Relaxed structures: Sr3AlO

In Sr3AlO, a fraction x of the Al atoms was replaced by Fe. Every composition used one cell of 10 atoms with 2 of these sites, and the atoms and the lattice relaxed.

Sr3AlO (Pm-3m), relaxed in PBEsol (our DFT code):
{"group": "Pm-3m", "cell": {"a": 5.11}, "sites": [["Al", "1a", 0, 0, 0], ["O", "1b", 0.5, 0.5, 0.5], ["Sr", "3c", 0, 0.5, 0.5]]}

Sr3AlO (Pm-3m), relaxed in LDA (Quantum ESPRESSO):
{"group": "Pm-3m", "cell": {"a": 5.039}, "sites": [["Al", "1a", 0, 0, 0], ["O", "1b", 0.5, 0.5, 0.5], ["Sr", "3c", 0, 0.5, 0.5]]}

Sr3AlO (Pm-3m), relaxed in N12 (VASP):
{"group": "Pm-3m", "cell": {"a": 5.089}, "sites": [["Al", "1a", 0, 0, 0], ["O", "1b", 0.5, 0.5, 0.5], ["Sr", "3c", 0, 0.5, 0.5]]}

Sr6AlFeO2 (Fm-3m), spin-polarized, relaxed in LDA (Quantum ESPRESSO) (doubtful):
{"group": "Fm-3m", "cell": {"a": 9.926}, "sites": [["Al", "4b", 0, 0, 0.5], ["Fe", "4a", 0, 0, 0], ["O", "8c", 0.25, 0.25, 0.25], ["Sr", "24d", 0, 0.25, 0.25]]}

Sr6AlFeO2 (Fm-3m), spin-polarized, relaxed in N12 (VASP):
{"group": "Fm-3m", "cell": {"a": 10.161}, "sites": [["Al", "4b", 0, 0, 0.5], ["Fe", "4a", 0, 0, 0], ["O", "8c", 0.25, 0.25, 0.25], ["Sr", "24d", 0, 0.25, 0.25]]}

Sr6AlFeO2 (Fm-3m), spin-polarized, relaxed in r2SCAN (our DFT code) (doubtful):
{"group": "Fm-3m", "cell": {"a": 10.319}, "sites": [["Al", "4b", 0, 0, 0.5], ["Fe", "4a", 0, 0, 0], ["O", "8c", 0.25, 0.25, 0.25], ["Sr", "24d", 0, 0.25, 0.25]]}

Sr3FeO (Pm-3m), spin-polarized, relaxed in PBEsol (our DFT code):
{"group": "Pm-3m", "cell": {"a": 5.048}, "sites": [["Fe", "1a", 0, 0, 0], ["O", "1b", 0.5, 0.5, 0.5], ["Sr", "3c", 0, 0.5, 0.5]]}

Sr3FeO (Pm-3m), spin-polarized, relaxed in LDA (Quantum ESPRESSO):
{"group": "Pm-3m", "cell": {"a": 4.962}, "sites": [["Fe", "1a", 0, 0, 0], ["O", "1b", 0.5, 0.5, 0.5], ["Sr", "3c", 0, 0.5, 0.5]]}

Sr3FeO (Pm-3m), spin-polarized, relaxed in N12 (VASP):
{"group": "Pm-3m", "cell": {"a": 5.073}, "sites": [["Fe", "1a", 0, 0, 0], ["O", "1b", 0.5, 0.5, 0.5], ["Sr", "3c", 0, 0.5, 0.5]]}

Sr3FeO (Pm-3m), spin-polarized, relaxed in r2SCAN (our DFT code):
{"group": "Pm-3m", "cell": {"a": 5.142}, "sites": [["Fe", "1a", 0, 0, 0], ["O", "1b", 0.5, 0.5, 0.5], ["Sr", "3c", 0, 0.5, 0.5]]}
